Relaxed structures: NaAgH2S2

In NaAgH2S2, every Ag atom was replaced by Li, Cu or Au. Each began in the structure of NaAgH2S2, and the atoms and the lattice relaxed within its symmetry.

NaAgH2S2 (Pm), relaxed in PBEsol (VASP):
{"group": "Pm", "cell": {"a": 3.877, "b": 4.425, "c": 6.028, "beta": 95.38}, "sites": [["Ag", "1b", 0.9037, 0.5, 0.1313], ["H", "1a", 0.1764, 0, 0.3736], ["H", "1b", 0.0714, 0.5, 0.6103], ["Na", "1a", 0.7416, 0, 0.7722], ["S", "1a", 0.8312, 0, 0.3047], ["S", "1b", 0.2757, 0.5, 0.808]]}

NaLiH2S2 (Pm), relaxed in PBEsol (VASP):
{"group": "Pm", "cell": {"a": 3.917, "b": 4.385, "c": 5.802, "beta": 93.9}, "sites": [["H", "1a", 0.1547, 0, 0.336], ["H", "1b", 0.2314, 0.5, 0.6209], ["Li", "1b", 0.787, 0.5, 0.1157], ["Na", "1a", 0.7546, 0, 0.777], ["S", "1a", 0.8087, 0, 0.2954], ["S", "1b", 0.2635, 0.5, 0.8549]]}

NaCuH2S2 (Pm), relaxed in PBEsol (VASP):
{"group": "Pm", "cell": {"a": 3.999, "b": 4.065, "c": 5.792, "beta": 94.65}, "sites": [["Cu", "1b", 0.6566, 0.5, 0.1352], ["H", "1a", 0.1005, 0, 0.366], ["H", "1b", 0.4185, 0.5, 0.6218], ["Na", "1a", 0.7843, 0, 0.773], ["S", "1a", 0.7729, 0, 0.2789], ["S", "1b", 0.2672, 0.5, 0.8252]]}

NaAuH2S2 (Pm), unstable to distortion according to a learned potential, relaxed in PBEsol (VASP):
{"group": "Pm", "cell": {"a": 3.782, "b": 4.361, "c": 6.071, "beta": 91.33}, "sites": [["Au", "1b", 0.9361, 0.5, 0.144], ["H", "1a", 0.2002, 0, 0.3845], ["H", "1b", 0.0192, 0.5, 0.6044], ["Na", "1a", 0.7308, 0, 0.7821], ["S", "1a", 0.8587, 0, 0.3055], ["S", "1b", 0.255, 0.5, 0.7795]]}

NaAuH2S2 (Pm), held on the lattice of NaAgH2S2, relaxed in r2SCAN (VASP):
{"group": "Pm", "cell": {"a": 3.916, "b": 4.484, "c": 6.082, "beta": 94.41}, "sites": [["Au", "1b", 0.9154, 0.5, 0.1557], ["H", "1a", 0.1911, 0, 0.3764], ["H", "1b", 0.0364, 0.5, 0.6066], ["Na", "1a", 0.7381, 0, 0.7763], ["S", "1a", 0.8605, 0, 0.2965], ["S", "1b", 0.2585, 0.5, 0.7885]]}

NaAuH2S2 (Pm), held on the lattice of NaAgH2S2, relaxed in PBEsol (VASP):
{"group": "Pm", "cell": {"a": 3.88, "b": 4.426, "c": 6.026, "beta": 95.34}, "sites": [["Au", "1b", 0.9304, 0.5, 0.1458], ["H", "1a", 0.2015, 0, 0.3831], ["H", "1b", 0.0234, 0.5, 0.6036], ["Na", "1a", 0.7291, 0, 0.7767], ["S", "1a", 0.8625, 0, 0.2994], ["S", "1b", 0.2531, 0.5, 0.7914]]}
